Relaxed structures: MgRhCuSn

The amount of In in MgRhCuSn was varied, by putting it in place of one Sn atom in cells of 52, 32 and 16 atoms. In each cell the atoms and the lattice relaxed.

MgRhCuSn (F-43m), relaxed in optB86b-vdW (VASP):
{"group": "F-43m", "cell": {"a": 6.325}, "sites": [["Cu", "4d", 0.25, 0.25, 0.75], ["Mg", "4a", 0, 0, 0], ["Rh", "4c", 0.25, 0.25, 0.25], ["Sn", "4b", 0, 0, 0.5]]}

MgRhCuSn (F-43m), relaxed in SCAN (VASP):
{"group": "F-43m", "cell": {"a": 6.266}, "sites": [["Cu", "4d", 0.25, 0.25, 0.75], ["Mg", "4a", 0, 0, 0], ["Rh", "4c", 0.25, 0.25, 0.25], ["Sn", "4b", 0, 0, 0.5]]}

MgRhCuSn (F-43m), relaxed in HSE06 (our DFT code):
{"group": "F-43m", "cell": {"a": 6.318}, "sites": [["Cu", "4d", 0.25, 0.25, 0.75], ["Mg", "4a", 0, 0, 0], ["Rh", "4c", 0.25, 0.25, 0.25], ["Sn", "4b", 0, 0, 0.5]]}

MgRhCuSn (F-43m), relaxed in rev-vdW-DF2 (CP2K):
{"group": "F-43m", "cell": {"a": 6.432}, "sites": [["Cu", "4d", 0.25, 0.25, 0.75], ["Mg", "4a", 0, 0, 0], ["Rh", "4c", 0.25, 0.25, 0.25], ["Sn", "4b", 0, 0, 0.5]]}

In substituting for Sn in MgRhCuSn (F-43m), 7.69% In, relaxed in r2SCAN (our DFT code):
{"group": "R3", "cell": {"a": 16.088, "c": 10.916}, "sites": [["Cu", "3a", 0, 0, 0.0575], ["Cu", "9b", 0.0264, 0.5897, 0.7232], ["Cu", "9b", 0.0519, 0.1793, 0.3925], ["Cu", "9b", 0.1027, 0.3589, 0.7252], ["Cu", "9b", 0.1802, 0.1285, 0.7241], ["In", "3a", 0, 0, 0.8076], ["Mg", "3a", 0, 0, 0.3063], ["Mg", "9b", 0.0258, 0.59, 0.9737], ["Mg", "9b", 0.051, 0.1783, 0.6424], ["Mg", "9b", 0.1027, 0.3599, 0.9751], ["Mg", "9b", 0.1784, 0.1273, 0.9729], ["Rh", "3a", 0, 0, 0.5526], ["Rh", "9b", 0.0259, 0.5897, 0.2236], ["Rh", "9b", 0.0525, 0.1832, 0.8927], ["Rh", "9b", 0.1025, 0.3588, 0.2249], ["Rh", "9b", 0.18, 0.1285, 0.2238], ["Sn", "9b", 0.0256, 0.5901, 0.4735], ["Sn", "9b", 0.0512, 0.1792, 0.1417], ["Sn", "9b", 0.1025, 0.3587, 0.475], ["Sn", "9b", 0.18, 0.1283, 0.4745]]}

In substituting for Sn in MgRhCuSn (F-43m), 7.69% In, relaxed in PBEsol (our DFT code):
{"group": "R3", "cell": {"a": 16.028, "c": 10.876}, "sites": [["Cu", "3a", 0, 0, 0.0574], ["Cu", "9b", 0.0266, 0.5898, 0.7232], ["Cu", "9b", 0.0519, 0.1792, 0.3927], ["Cu", "9b", 0.1028, 0.3589, 0.7252], ["Cu", "9b", 0.1804, 0.1285, 0.7239], ["In", "3a", 0, 0, 0.8075], ["Mg", "3a", 0, 0, 0.306], ["Mg", "9b", 0.0259, 0.5901, 0.9738], ["Mg", "9b", 0.051, 0.1781, 0.6426], ["Mg", "9b", 0.1027, 0.36, 0.9753], ["Mg", "9b", 0.1783, 0.1271, 0.9727], ["Rh", "3a", 0, 0, 0.5523], ["Rh", "9b", 0.0259, 0.5897, 0.2236], ["Rh", "9b", 0.0525, 0.1833, 0.8928], ["Rh", "9b", 0.1027, 0.359, 0.2252], ["Rh", "9b", 0.1801, 0.1285, 0.2234], ["Sn", "9b", 0.0256, 0.5902, 0.4735], ["Sn", "9b", 0.0512, 0.1793, 0.1418], ["Sn", "9b", 0.1024, 0.3586, 0.4751], ["Sn", "9b", 0.18, 0.1283, 0.4742]]}

In substituting for Sn in MgRhCuSn (F-43m), 7.69% In, relaxed in HSE06 (our DFT code):
{"group": "R3", "cell": {"a": 16.112, "c": 10.935}, "sites": [["Cu", "3a", 0, 0, 0.058], ["Cu", "9b", 0.0261, 0.5895, 0.7231], ["Cu", "9b", 0.0519, 0.1793, 0.3924], ["Cu", "9b", 0.1026, 0.359, 0.7252], ["Cu", "9b", 0.1804, 0.1287, 0.724], ["In", "3a", 0, 0, 0.8079], ["Mg", "3a", 0, 0, 0.3065], ["Mg", "9b", 0.0259, 0.59, 0.9737], ["Mg", "9b", 0.0509, 0.1785, 0.6423], ["Mg", "9b", 0.1026, 0.36, 0.9751], ["Mg", "9b", 0.1785, 0.1273, 0.973], ["Rh", "3a", 0, 0, 0.5524], ["Rh", "9b", 0.0259, 0.5899, 0.2236], ["Rh", "9b", 0.0525, 0.1839, 0.8928], ["Rh", "9b", 0.1024, 0.3585, 0.2245], ["Rh", "9b", 0.1801, 0.1284, 0.224], ["Sn", "9b", 0.0256, 0.5901, 0.4734], ["Sn", "9b", 0.0513, 0.179, 0.1416], ["Sn", "9b", 0.1026, 0.3586, 0.4749], ["Sn", "9b", 0.1798, 0.1282, 0.4746]]}

In substituting for Sn in MgRhCuSn (F-43m), 12.5% In, relaxed in r2SCAN (our DFT code):
{"group": "F-43m", "cell": {"a": 12.616}, "sites": [["Cu", "16e", 0.1249, 0.1249, 0.8751], ["Cu", "16e", 0.125, 0.125, 0.375], ["In", "4d", 0.25, 0.25, 0.75], ["Mg", "4a", 0, 0, 0], ["Mg", "4b", 0, 0, 0.5], ["Mg", "24g", 0.0012, 0.25, 0.75], ["Rh", "16e", 0.1232, 0.1232, 0.6232], ["Rh", "16e", 0.1254, 0.1254, 0.1254], ["Sn", "4c", 0.25, 0.25, 0.25], ["Sn", "24f", 0, 0, 0.2493]]}

In substituting for Sn in MgRhCuSn (F-43m), 12.5% In, relaxed in PBEsol (our DFT code):
{"group": "F-43m", "cell": {"a": 12.569}, "sites": [["Cu", "16e", 0.1249, 0.1249, 0.8751], ["Cu", "16e", 0.1251, 0.1251, 0.3749], ["In", "4d", 0.25, 0.25, 0.75], ["Mg", "4a", 0, 0, 0], ["Mg", "4b", 0, 0, 0.5], ["Mg", "24g", 0.0014, 0.25, 0.75], ["Rh", "16e", 0.1232, 0.1232, 0.6232], ["Rh", "16e", 0.1254, 0.1254, 0.1254], ["Sn", "4c", 0.25, 0.25, 0.25], ["Sn", "24f", 0, 0, 0.2493]]}

In substituting for Sn in MgRhCuSn (F-43m), 12.5% In, relaxed in HSE06 (our DFT code):
{"group": "F-43m", "cell": {"a": 12.637}, "sites": [["Cu", "16e", 0.1247, 0.1247, 0.8753], ["Cu", "16e", 0.125, 0.125, 0.375], ["In", "4d", 0.25, 0.25, 0.75], ["Mg", "4a", 0, 0, 0], ["Mg", "4b", 0, 0, 0.5], ["Mg", "24g", 0.001, 0.25, 0.75], ["Rh", "16e", 0.123, 0.123, 0.623], ["Rh", "16e", 0.1254, 0.1254, 0.1254], ["Sn", "4c", 0.25, 0.25, 0.25], ["Sn", "24f", 0, 0, 0.2492]]}

In substituting for Sn in MgRhCuSn (F-43m), 25% In, relaxed in r2SCAN (our DFT code):
{"group": "P-43m", "cell": {"a": 6.306}, "sites": [["Cu", "4e", 0.25, 0.25, 0.25], ["In", "1b", 0.5, 0.5, 0.5], ["Mg", "1a", 0, 0, 0], ["Mg", "3c", 0, 0.5, 0.5], ["Rh", "4e", 0.247, 0.247, 0.753], ["Sn", "3d", 0, 0, 0.5]]}

In substituting for Sn in MgRhCuSn (F-43m), 25% In, relaxed in PBEsol (our DFT code):
{"group": "P-43m", "cell": {"a": 6.282}, "sites": [["Cu", "4e", 0.25, 0.25, 0.25], ["In", "1b", 0.5, 0.5, 0.5], ["Mg", "1a", 0, 0, 0], ["Mg", "3c", 0, 0.5, 0.5], ["Rh", "4e", 0.247, 0.247, 0.753], ["Sn", "3d", 0, 0, 0.5]]}

In substituting for Sn in MgRhCuSn (F-43m), 25% In, relaxed in optB86b-vdW (VASP):
{"group": "P-43m", "cell": {"a": 6.322}, "sites": [["Cu", "4e", 0.2504, 0.2504, 0.2504], ["In", "1b", 0.5, 0.5, 0.5], ["Mg", "1a", 0, 0, 0], ["Mg", "3c", 0, 0.5, 0.5], ["Rh", "4e", 0.2471, 0.2471, 0.7529], ["Sn", "3d", 0, 0, 0.5]]}

In substituting for Sn in MgRhCuSn (F-43m), 25% In, relaxed in HSE06 (our DFT code):
{"group": "P-43m", "cell": {"a": 6.318}, "sites": [["Cu", "4e", 0.2497, 0.2497, 0.2497], ["In", "1b", 0.5, 0.5, 0.5], ["Mg", "1a", 0, 0, 0], ["Mg", "3c", 0, 0.5, 0.5], ["Rh", "4e", 0.2465, 0.2465, 0.7535], ["Sn", "3d", 0, 0, 0.5]]}

In substituting for Sn in MgRhCuSn (F-43m), 25% In, relaxed in rev-vdW-DF2 (CP2K):
{"group": "P-43m", "cell": {"a": 6.418}, "sites": [["Cu", "4e", 0.2549, 0.2549, 0.2549], ["In", "1b", 0.5, 0.5, 0.5], ["Mg", "1a", 0, 0, 0], ["Mg", "3c", 0, 0.5, 0.5], ["Rh", "4e", 0.2497, 0.2497, 0.7503], ["Sn", "3d", 0, 0, 0.5]]}
